Relaxed structures: RbBiF6

Films of RbBiF6 with (11-20) faces were cut to different thicknesses. Each has the bulk's composition, and bare surfaces. The in-plane lattice was held at the bulk's, and all atoms relaxed.

RbBiF6 (R-3), relaxed in r2SCAN:
{"group": "R-3", "cell": {"a": 7.712, "c": 7.797}, "sites": [["Bi", "3b", 0, 0, 0.5], ["F", "18f", 0.055, 0.2302, 0.6542], ["Rb", "3a", 0, 0, 0]]}

RbBiF6 (R-3), relaxed in PBEsol:
{"group": "R-3", "cell": {"a": 7.826, "c": 7.904}, "sites": [["Bi", "3b", 0, 0, 0.5], ["F", "18f", 0.0636, 0.2303, 0.6528], ["Rb", "3a", 0, 0, 0]]}

RbBiF6 (R-3), relaxed in r2SCAN+SOC:
{"group": "R-3", "cell": {"a": 7.712, "c": 7.792}, "sites": [["Bi", "3b", 0, 0, 0.5], ["F", "18f", 0.055, 0.2301, 0.6543], ["Rb", "3a", 0, 0, 0]]}

The (11-20) surface of RbBiF6 (R-3), 3.9 Å film, relaxed in r2SCAN:
8
Lattice="5.1542 0.0067 0 -1.2298 6.7324 0 0 0 16.1035" pbc="T T F"
F 3.828 0.774 6.699
F 0.177 5.914 6.657
F 1.602 1.771 7.994
Bi 2.577 0.003 8.052
Rb -0.615 3.366 8.052
F 2.322 4.968 8.109
F 3.747 0.825 9.447
F 0.096 5.965 9.405

The (11-20) surface of RbBiF6 (R-3), 3.9 Å film, relaxed in PBEsol:
8
Lattice="5.2299 0.0034 0 -1.2523 6.8272 0 0 0 16.1035" pbc="T T F"
F 3.733 0.935 6.668
F 0.243 5.898 6.668
Bi 2.615 0.002 8.052
F 1.432 1.646 8.053
Rb -0.626 3.414 8.052
F 2.546 5.185 8.051
F 3.735 0.933 9.436
F 0.244 5.896 9.435

The (11-20) surface of RbBiF6 (R-3), 3.9 Å film, relaxed in r2SCAN+SOC:
8
Lattice="5.1547 0.0034 0 -1.2342 6.729 0 0 0 16.1035" pbc="T T F"
F 3.832 0.771 6.701
F 0.179 5.906 6.654
F 1.602 1.768 7.988
Bi 2.577 0.002 8.052
Rb -0.617 3.365 8.052
F 2.319 4.964 8.116
F 3.741 0.826 9.449
F 0.089 5.962 9.402

The (11-20) surface of RbBiF6 (R-3), 7.8 Å film, relaxed in r2SCAN:
16
Lattice="5.1542 0.0067 0 -1.2298 6.7324 0 0 0 20.0173" pbc="T T F"
F 0.445 5.833 6.489
F 4.162 0.588 6.93
F 1.789 1.835 7.583
Bi 2.574 0.032 8
Rb -0.577 3.374 8.212
F 2.149 4.973 8.459
F -0.235 6.266 9.143
F 3.474 0.874 9.593
F 1.065 2.499 10.424
F 3.544 3.839 10.874
F 1.16 5.132 11.558
Rb 3.887 6.731 11.806
Bi 1.965 3.341 12.017
F 2.751 1.538 12.434
F 0.377 2.785 13.087
F 2.864 4.273 13.529

The (11-20) surface of RbBiF6 (R-3), 7.8 Å film, relaxed in PBEsol:
16
Lattice="5.2299 0.0034 0 -1.2523 6.8272 0 0 0 20.0173" pbc="T T F"
F 0.301 5.959 6.437
F 4.031 0.75 6.684
F 1.665 1.802 7.687
Bi 2.604 0.025 7.881
F 2.291 5.08 8.147
Rb -0.602 3.417 8.265
F -0.055 6.208 9.188
F 3.636 0.825 9.431
F 0.968 2.592 10.586
F 3.407 4.036 10.829
Rb 3.954 6.827 11.752
F 1.061 5.164 11.87
Bi 2 3.392 12.136
F 2.939 1.616 12.33
F 0.573 2.667 13.333
F 3.051 4.285 13.581

The (11-20) surface of RbBiF6 (R-3), 7.8 Å film, relaxed in r2SCAN+SOC:
16
Lattice="5.1547 0.0034 0 -1.2342 6.729 0 0 0 20.0173" pbc="T T F"
F 0.439 5.829 6.488
F 4.162 0.584 6.931
F 1.791 1.834 7.584
Bi 2.573 0.029 8
Rb -0.581 3.372 8.212
F 2.141 4.966 8.459
F -0.241 6.261 9.142
F 3.473 0.87 9.594
F 1.065 2.498 10.423
F 3.545 3.836 10.875
F 1.163 5.131 11.558
Rb 3.884 6.725 11.806
Bi 1.964 3.339 12.017
F 2.747 1.534 12.433
F 0.376 2.784 13.087
F 2.864 4.268 13.529

The (11-20) surface of RbBiF6 (R-3), 11.7 Å film, relaxed in r2SCAN:
24
Lattice="5.1542 0.0067 0 -1.2298 6.7324 0 0 0 23.9312" pbc="T T F"
F 0.428 5.83 6.559
F 4.146 0.569 6.995
F 1.784 1.83 7.632
Bi 2.559 0.026 8.075
Rb -0.601 3.374 8.176
F 2.128 4.959 8.514
F -0.254 6.27 9.212
F 3.463 0.875 9.658
F 1.036 2.52 10.403
F 3.579 3.822 10.868
F 1.239 5.178 11.499
Rb 0 0 11.966
Bi 1.962 3.37 11.966
F 2.686 1.561 12.432
F 0.345 2.917 13.063
F 2.888 4.22 13.528
F 0.461 5.864 14.273
F 4.178 0.469 14.72
F 1.797 1.78 15.417
Rb 4.525 3.365 15.755
Bi 1.365 6.713 15.857
F 2.14 4.909 16.3
F -0.222 6.17 16.937
F 3.497 0.909 17.372

The (11-20) surface of RbBiF6 (R-3), 11.7 Å film, relaxed in PBEsol:
24
Lattice="5.2299 0.0034 0 -1.2523 6.8272 0 0 0 23.9312" pbc="T T F"
F 0.342 5.897 6.517
F 4.074 0.649 6.793
F 1.701 1.812 7.608
Bi 2.581 0.029 7.973
Rb -0.624 3.429 8.148
F 2.22 5.076 8.351
F -0.164 6.308 9.22
F 3.566 0.894 9.514
F 1.013 2.629 10.39
F 3.579 3.917 10.834
F 1.255 5.253 11.6
Rb 0 0 11.966
Bi 1.989 3.415 11.966
F 2.723 1.578 12.331
F 0.399 2.913 13.098
F 2.964 4.201 13.542
F 0.412 5.937 14.417
F 4.141 0.522 14.711
F 1.758 1.755 15.58
Rb 4.602 3.401 15.784
Bi 1.397 6.802 15.958
F 2.277 5.019 16.323
F -0.097 6.182 17.138
F 3.635 0.934 17.414

The (11-20) surface of RbBiF6 (R-3), 11.7 Å film, relaxed in r2SCAN+SOC:
24
Lattice="5.1547 0.0034 0 -1.2342 6.729 0 0 0 23.9312" pbc="T T F"
F 0.427 5.824 6.559
F 4.151 0.563 6.994
F 1.79 1.827 7.628
Bi 2.563 0.023 8.074
Rb -0.602 3.371 8.176
F 2.125 4.952 8.517
F -0.257 6.267 9.21
F 3.466 0.873 9.657
F 1.036 2.517 10.402
F 3.579 3.817 10.87
F 1.239 5.175 11.498
Rb 0 0 11.966
Bi 1.96 3.366 11.966
F 2.682 1.557 12.433
F 0.342 2.916 13.062
F 2.884 4.216 13.529
F 0.454 5.86 14.274
F 4.177 0.465 14.721
F 1.796 1.78 15.414
Rb 4.522 3.362 15.755
Bi 1.358 6.709 15.858
F 2.131 4.905 16.303
F -0.231 6.17 16.937
F 3.494 0.909 17.372

The (11-20) surface of RbBiF6 (R-3), 15.7 Å film, relaxed in r2SCAN:
32
Lattice="5.1542 0.0067 0 -1.2298 6.7324 0 0 0 27.845" pbc="T T F"
F 0.423 5.834 6.58
F 4.139 0.581 7.013
F 1.773 1.837 7.655
Bi 2.553 0.035 8.093
Rb -0.606 3.382 8.223
F 2.126 4.971 8.542
F -0.259 6.277 9.231
F 3.455 0.888 9.677
F 1.031 2.53 10.452
F 3.572 3.825 10.917
F 1.237 5.184 11.539
Rb 5.143 0.015 11.957
Bi 1.956 3.375 12.02
F 2.679 1.56 12.467
F 0.339 2.924 13.115
F 2.883 4.228 13.579
F 0.427 5.878 14.266
F 4.2 0.448 14.73
F 1.861 1.813 15.378
Bi 1.353 6.73 15.825
Rb -0.604 3.358 15.888
F 2.072 4.921 16.306
F -0.262 6.28 16.928
F 3.509 0.843 17.393
F 1.085 2.485 18.168
F 3.569 3.829 18.614
F 1.184 5.134 19.303
Rb 3.915 6.724 19.622
Bi 1.986 3.338 19.752
F 2.767 1.536 20.19
F 0.4 2.792 20.832
F 2.887 4.271 21.265

The (11-20) surface of RbBiF6 (R-3), 15.7 Å film, relaxed in PBEsol:
32
Lattice="5.2299 0.0034 0 -1.2523 6.8272 0 0 0 27.845" pbc="T T F"
F 0.349 5.903 6.491
F 4.075 0.668 6.767
F 1.7 1.805 7.621
Bi 2.595 0.023 7.949
Rb -0.605 3.422 8.176
F 2.246 5.073 8.308
F -0.138 6.28 9.2
F 3.585 0.875 9.495
F 1.017 2.607 10.44
F 3.58 3.894 10.851
F 1.272 5.247 11.594
Rb 5.225 0.008 11.886
Bi 1.997 3.414 12.007
F 2.735 1.575 12.371
F 0.407 2.938 13.146
F 2.984 4.223 13.563
F 0.368 6.022 14.282
F 4.196 0.479 14.699
F 1.869 1.842 15.474
Bi 2.606 0.003 15.838
Rb -0.621 3.409 15.959
F 2.079 4.997 16.251
F -0.229 6.35 16.994
F 3.587 0.81 17.405
F 1.019 2.542 18.35
F 3.489 3.965 18.645
F 1.105 5.171 19.537
Rb 3.957 6.823 19.669
Bi 2.009 3.394 19.897
F 2.904 1.612 20.224
F 0.528 2.749 21.078
F 3.002 4.341 21.354

The (11-20) surface of RbBiF6 (R-3), 15.7 Å film, relaxed in r2SCAN+SOC:
32
Lattice="5.1547 0.0034 0 -1.2342 6.729 0 0 0 27.845" pbc="T T F"
F 0.419 5.829 6.581
F 4.14 0.579 7.01
F 1.775 1.834 7.657
Bi 2.556 0.032 8.092
Rb -0.607 3.379 8.223
F 2.125 4.965 8.538
F -0.258 6.27 9.232
F 3.46 0.883 9.674
F 1.03 2.527 10.451
F 3.569 3.822 10.916
F 1.235 5.179 11.54
Rb 5.143 0.011 11.954
Bi 1.955 3.371 12.019
F 2.678 1.555 12.465
F 0.338 2.918 13.114
F 2.881 4.223 13.578
F 0.422 5.874 14.267
F 4.199 0.449 14.731
F 1.86 1.812 15.38
Bi 1.349 6.726 15.826
Rb -0.606 3.357 15.891
F 2.068 4.918 16.305
F -0.266 6.275 16.929
F 3.507 0.841 17.394
F 1.078 2.485 18.171
F 3.562 3.827 18.613
F 1.179 5.132 19.307
Rb 3.91 6.718 19.622
Bi 1.981 3.336 19.754
F 2.763 1.534 20.188
F 0.398 2.789 20.835
F 2.884 4.268 21.264
